Relaxed structures: MnFe2Si

In MnFe2Si, every Si atom was replaced by Al or Ge. Each began in the structure of MnFe2Si, and the atoms and the lattice relaxed within its symmetry.

MnFe2Al (Fm-3m), spin-polarized, not the ground state, relaxed in LDA (Quantum ESPRESSO):
{"group": "Fm-3m", "cell": {"a": 5.541}, "sites": [["Al", "4b", 0, 0, 0.5], ["Fe", "8c", 0.25, 0.25, 0.25], ["Mn", "4a", 0, 0, 0]]}

MnFe2Ge (Fm-3m), spin-polarized, relaxed in LDA (Quantum ESPRESSO):
{"group": "Fm-3m", "cell": {"a": 5.559}, "sites": [["Fe", "8c", 0.25, 0.25, 0.25], ["Ge", "4b", 0, 0, 0.5], ["Mn", "4a", 0, 0, 0]]}

MnFe2Al (Fm-3m), held on the lattice of MnFe2Si, spin-polarized, relaxed in PBEsol (VASP):
{"group": "Fm-3m", "cell": {"a": 5.521}, "sites": [["Al", "4b", 0, 0, 0.5], ["Fe", "8c", 0.25, 0.25, 0.25], ["Mn", "4a", 0, 0, 0]]}

MnFe2Al (Fm-3m), held on the lattice of MnFe2Si, spin-polarized, relaxed in LDA (Quantum ESPRESSO):
{"group": "Fm-3m", "cell": {"a": 5.469}, "sites": [["Al", "4b", 0, 0, 0.5], ["Fe", "8c", 0.25, 0.25, 0.25], ["Mn", "4a", 0, 0, 0]]}
